Monoclinic SnGe7C4 from first principles

SnGe7C4 was built from Si2C (I-4m2; itself made from Si by substitution) by replacing Si by Ge, then replacing 12.5% of the Ge by Sn in an ordered pattern.

Method
r2SCAN: meta-GGA DFT, gave the structure
HSE06: hybrid DFT, relaxed for itself
PBEsol: plane-wave DFT, relaxed for itself

Computing times, on virtual CPUs of a shared AMD EPYC server
Method | k-points | One run
r2SCAN | 6×6×6 | 2.3 min on 1 CPU
PBEsol | 6×6×6 | 1.7 min on 1 CPU
HSE06 | 6×6×6 | 1.9 min on 8 CPUs
One run is the wall time to compute the 12-atom cell from scratch, at fixed geometry with those k-points, plus any analysis of its bands, orbitals and charges, which differs between methods.

A machine-learned potential finds that this structure, once disturbed, distorts and gains at least 57 meV per atom. The formation energy's elemental references include diamond-cubic C. HSE06 tends to make a metal's bands too wide and its moments too large, so a GGA is often nearer to measurement. The density of states is a broadened average over interpolated bands, and can be 20% or more from the value at the Fermi level itself.

Structure
The crystal is monoclinic (C2). Its primitive cell in fractional coordinates:
a, b, c = 4.852, 4.851, 8.411 Å; α, β, γ = 73.24°, 89.03°, 86.62°
C 0.4966 0.6822 0.6297
C 0.0034 0.1881 0.6297
C 0.9951 0.8173 0.3578
C 0.5049 0.3249 0.3578
Sn 0.75 0.8488 0.8025
Ge 0.25 0.3732 0.7535
Ge 0.0583 0.4296 0.0257
Ge 0.4417 0.0446 0.0257
Ge 0.75 0.5039 0.4922
Ge 0.25 0.0045 0.4909
Ge 0.75 0.1417 0.2167
Ge 0.25 0.6412 0.2176

Properties
Formation energy (eV/atom): r2SCAN gives 0.587, HSE06 gives 0.640, PBEsol gives 0.574
Volume per atom (Å³): r2SCAN gives 15.77, HSE06 gives 15.69, PBEsol gives 15.71
Density of states within 0.4 eV of E_F (states/eV per atom): r2SCAN gives 0.21, HSE06 gives 0.17, PBEsol gives 0.27

It has no band gap in r2SCAN, and the states at the Fermi level are mainly Ge p and Ge s. It has none in HSE06 either.

Stability
At 0 K, r2SCAN finds no imaginary vibration at the zone centre, though PBEsol finds it unstable against strain. In r2SCAN it is unstable against its elements.